Relaxed structures: AuAgSn2

Superlattices of AuAgSn2 and AuAgIn2 were built with (100) interfaces. Each has n planes of Sn and then n of In, and n was varied. Indices refer to the conventional cell of the ordered crystal (Pmma). On the hexagonal axes of the simpler crystal in which Ag and Au aren't told apart, (100) is of the type {0001}. Each stands free: its atoms and lattice relaxed, so the two kinds of layer share one in-plane lattice. The two pure crystals are given unstrained, in the same structure.

AuAgSn2 (Pmma), relaxed in PBEsol (VASP):
{"group": "Pmma", "cell": {"a": 5.539, "b": 4.334, "c": 7.501}, "sites": [["Ag", "2d", 0, 0.5, 0.5], ["Au", "2a", 0, 0, 0], ["Sn", "2e", 0.25, 0, 0.667], ["Sn", "2f", 0.25, 0.5, 0.1652]]}
